Crystal record: RbOs2C6 (Fd-3m)

This crystal was modelled from RbOs2O6 (Fd-3m) by replacing O by C.

PBEsol: plane-wave DFT (VASP), gave the structure
MACE-MPA-0: machine-learned potential, relaxed for itself

Computing times, on virtual CPUs of a shared server
Method | k-points | One run
PBEsol (VASP) | 6×6×6 | 3.7 min on 2 CPUs
r2SCAN+rVV10 (VASP) | 6×6×6 | 4.4 min on 16 CPUs
MACE-MPA-0 | n/a | under 1 s on 1 CPU
One run is the wall time to compute the 18-atom cell from scratch, at fixed geometry with those k-points, plus any analysis of its bands, orbitals and charges, which differs between methods.

A machine-learned potential finds that this structure, once disturbed, distorts and gains at least 519 meV per atom. The density of states is a broadened average over interpolated bands, and can be 20% or more from the value at the Fermi level itself. The formation energy's elemental references include diamond-cubic C.

The crystal is cubic (Fd-3m). Its primitive cell in extended XYZ format, in Å:
18
Lattice="-3.931 3.9308 5.5591 3.9308 3.931 5.5591 -0.0002 7.8618 0" pbc="T T T"
C 1.145 2.786 2.78
C -2.786 10.648 5.559
C 0 3.931 1.16
C -1.145 2.786 2.78
C 1.145 5.076 2.78
C 0 3.931 4.399
C -1.145 5.076 2.78
C 2.786 10.648 5.559
C -2.786 5.076 5.559
C 2.786 5.076 5.559
C 0 7.862 9.499
C 0 7.862 1.619
Rb 0 7.862 5.559
Rb 0 11.793 8.339
Os -1.966 3.931 4.169
Os 0 1.965 1.39
Os 1.965 3.931 4.169
Os 0 5.896 1.39

Method | Formation energy (eV/atom) | Volume per atom (Å³) | Density of states within 0.4 eV of E_F (states/eV per atom)
PBEsol | 1.808 | 19.09 | 0.36
MACE-MPA-0 | 1.711 | 17.68 | n/a

It has no band gap in PBEsol, and the states at the Fermi level are mainly C p and Os d.

At 0 K, MACE-MPA-0 finds it unstable, with imaginary vibration at the zone centre (down to 97i cm⁻¹). In PBEsol it is unstable against its elements.